Ag5Ti2F13 (C2/m)

The starting structure is that of Na5Zr2F13 (C2/m), with Zr replaced by Ti and Na replaced by Ag.

How was it computed?
The geometry is from PBEsol (Quantum ESPRESSO, 50 Ry cutoff) under symmetry constraints. Single-point runs followed with the hybrid HSE06 (VASP). Values from the machine-learned potential PET-MAD-S 1.6 follow a separate relaxation.

Computing times, on virtual CPUs of a shared server
Method | k-points | One run
PBEsol (Quantum ESPRESSO) | 4×4×3 | 5.2 min on 8 CPUs
r2SCAN+rVV10 (VASP) | 4×4×3 | not given
HSE06 (VASP) | 2×2×2 | not given
PET-MAD-S 1.6 | n/a | under 1 s on 1 CPU
One run is the wall time to compute the 20-atom cell from scratch, at fixed geometry with those k-points, plus any analysis of its bands, orbitals and charges, which differs between methods.

Where are the atoms?
data_Ag5Ti2F13
_symmetry_space_group_name_H-M 'C2/m'
_symmetry_Int_Tables_number 12
_cell_length_a 11.233
_cell_length_b 5.734
_cell_length_c 8.367
_cell_angle_alpha 90
_cell_angle_beta 95.32
_cell_angle_gamma 90
loop_
_atom_site_label
_atom_site_fract_x
_atom_site_fract_y
_atom_site_fract_z
F1 0.1778 0.2167 0.1391
F2 0.4467 0.28 0.2442
F3 0.131 0.2026 0.4137
F4 0 0 0
Ti1 0.0752 0 0.2344
Ag1 0.3761 0 0.0553
Ag2 0.2248 0 0.6567
Ag3 0 0.5 0.5

Ti has 7 F at 1.92 to 2.06 Å.

What does the calculation predict?
Property | PBEsol | HSE06 | PET-MAD-S 1.6
Band gap (eV) | 1.77 | 3.56 | n/a
Formation energy (eV/atom) | −2.132 | n/a | −2.432
Volume per atom (Å³) | 13.41 | n/a | 13.45
Bulk modulus (GPa) | n/a | n/a | 62

In PBEsol the gap is direct; the valence edge is mainly Ag d and F p; the conduction edge is mainly Ag s and Ti d. Local-orbital PBE in the program CP2K disagrees on the volume per atom, giving 14.49 Å³.

What is known of its stability?
At 0 K, PET-MAD-S 1.6 finds no imaginary vibration in a supercell of 80 atoms.